BaPbZrHfO6 (Pmm2)

This crystal was built from Pb2ZrTiO6 (Cm; itself made from PbZrO3 by substitution) by replacing 50% of the Pb by Ba in an ordered pattern, then replacing Ti by Hf.

Method
We optimised the atoms and lattice with plane-wave PBEsol in VASP, keeping the symmetry. We then ran the hybrid HSEsol (VASP) on the result. For comparison we relaxed it with the machine-learned potential SevenNet-l3i5.

Computing times, on virtual CPUs of a shared server
Method | k-points | One run
PBEsol (VASP) | 5×5×7 | not given
r2SCAN (GPAW) | 5×5×7 | 8.3 min on 8 CPUs
HSEsol (VASP) | 3×3×4 | not given
SevenNet-l3i5 | n/a | 1.1 s on 1 CPU
One run is the wall time to compute the 10-atom cell from scratch, at fixed geometry with those k-points, plus any analysis of its bands, orbitals and charges, which differs between methods.

A machine-learned potential finds that this structure, once disturbed, distorts and gains at least 9 meV per atom. The HSEsol k-mesh misses a band edge, which was reached by a step of 0.41 eV along the PBEsol bands. Spin-orbit coupling is left out of the properties listed below, though the crystal holds Pb.

Properties
Band gap (eV): PBEsol gives 3.29, HSEsol gives 4.59
Formation energy (eV/atom): PBEsol gives −3.035, SevenNet-l3i5 gives −2.893
Volume per atom (Å³): PBEsol gives 14.35, SevenNet-l3i5 gives 15.04
Harmonic-mean electron mass (m_e): PBEsol gives 0.572
Harmonic-mean hole mass (m_e): PBEsol gives 0.62

In PBEsol the gap is indirect; the valence edge is mainly O p and Pb s; the conduction edge is mainly Zr d and Hf d.

Stability
At 0 K, SevenNet-l3i5 finds it unstable, with imaginary vibration at the zone centre (down to 52i cm⁻¹).

Structure
Orthorhombic, Pmm2 (No. 25), with a = 5.862 Å, b = 5.864 Å, c = 4.176 Å
O 1a (0, 0, 0.029), 4i (0.249, 0.248, 0.550), 1d (1/2, 1/2, 0.027)
Hf 1a (0, 0, 0.513)
Zr 1d (1/2, 1/2, 0.511)
Ba 1c (1/2, 0, 0.012)
Pb 1b (0, 1/2, 0.920)

Hf has 6 O at 2.02 to 2.16 Å; Zr has 6 O at 2.02 to 2.16 Å; Pb has 4 O at 2.59 Å.